Relaxed structures: Fe

Shear strain was applied to pure Fe between [1-100] and [11-20]. The strain is the decrease of the right angle between them, in hundredths of a radian. Only the atoms relaxed in the strained cells.

Fe (P63/mmc), +1.12% shear strain between [1-100] and [11-20], relaxed in LDA (Quantum ESPRESSO):
{"group": "P2_1/m", "cell": {"a": 2.395, "b": 3.804, "c": 2.407, "beta": 119.52}, "sites": [["Fe", "2e", 0.3333, 0.75, 0.6676]]}

Fe (P63/mmc), +2.25% shear strain between [1-100] and [11-20], relaxed in LDA (Quantum ESPRESSO):
{"group": "P2_1/m", "cell": {"a": 2.383, "b": 3.804, "c": 2.407, "beta": 119.03}, "sites": [["Fe", "2e", 0.3333, 0.75, 0.6685]]}

Fe (P63/mmc), +3.38% shear strain between [1-100] and [11-20], relaxed in LDA (Quantum ESPRESSO):
{"group": "P2_1/m", "cell": {"a": 2.371, "b": 3.804, "c": 2.407, "beta": 118.54}, "sites": [["Fe", "2e", 0.3332, 0.75, 0.6695]]}
